Relaxed structures: GeTe

In GeTe, a fraction x of the Te atoms was replaced by Se. Every composition used one cell of 8 atoms with 4 of these sites, and the atoms and the lattice relaxed.

Ge2TeSe (Pm), relaxed in PBE (Quantum ESPRESSO):
{"group": "Pm", "cell": {"a": 4.287, "b": 4.102, "c": 5.972, "beta": 93.36}, "sites": [["Ge", "1a", 0.9885, 0, 0.9735], ["Ge", "1b", 0.536, 0.5, 0.5079], ["Se", "1a", 0.9371, 0, 0.5335], ["Te", "1b", 0.4544, 0.5, 0.027]]}
